Relaxed structures: ZnSiO3

A uniaxial stress strained ZnSiO3 along [100]. Positive strain is tensile. Indices refer to the conventional cell of the ordered crystal (Imm2). The atoms and the rest of the lattice relaxed, so that the only stress is the imposed one.

ZnSiO3 (Imm2), -1.2% uniaxial strain along [100], relaxed in PBEsol (VASP):
{"group": "Imm2", "cell": {"a": 2.718, "b": 10.895, "c": 5.882}, "sites": [["O", "2a", 0, 0, 0.3546], ["O", "2a", 0, 0, 0.9617], ["O", "4d", 0, 0.3333, 0.661], ["O", "4d", 0, 0.3923, 0.1553], ["Si", "2a", 0, 0, 0.6588], ["Si", "2b", 0, 0.5, 0.6572], ["Zn", "4d", 0, 0.2449, 0.3676]]}

ZnSiO3 (Imm2), +1.2% uniaxial strain along [100], relaxed in PBEsol (VASP):
{"group": "Imm2", "cell": {"a": 2.784, "b": 10.83, "c": 5.854}, "sites": [["O", "2a", 0, 0, 0.3552], ["O", "2a", 0, 0, 0.9619], ["O", "4d", 0, 0.3335, 0.6618], ["O", "4d", 0, 0.3921, 0.1554], ["Si", "2a", 0, 0, 0.6593], ["Si", "2b", 0, 0.5, 0.6573], ["Zn", "4d", 0, 0.2439, 0.366]]}

ZnSiO3 (Imm2), +2.4% uniaxial strain along [100], relaxed in PBEsol (VASP):
{"group": "Imm2", "cell": {"a": 2.817, "b": 10.799, "c": 5.842}, "sites": [["O", "2a", 0, 0, 0.3555], ["O", "2a", 0, 0, 0.962], ["O", "4d", 0, 0.3337, 0.6622], ["O", "4d", 0, 0.392, 0.1555], ["Si", "2a", 0, 0, 0.6596], ["Si", "2b", 0, 0.5, 0.6573], ["Zn", "4d", 0, 0.2434, 0.3651]]}

ZnSiO3 (Imm2), +2.4% uniaxial strain along [100], other dimensions held, relaxed in PBEsol (VASP):
{"group": "Imm2", "cell": {"a": 2.817, "b": 10.862, "c": 5.868}, "sites": [["O", "2a", 0, 0, 0.3557], ["O", "2a", 0, 0, 0.9627], ["O", "4d", 0, 0.3337, 0.662], ["O", "4d", 0, 0.3926, 0.1562], ["Si", "2a", 0, 0, 0.66], ["Si", "2b", 0, 0.5, 0.6578], ["Zn", "4d", 0, 0.2442, 0.3637]]}
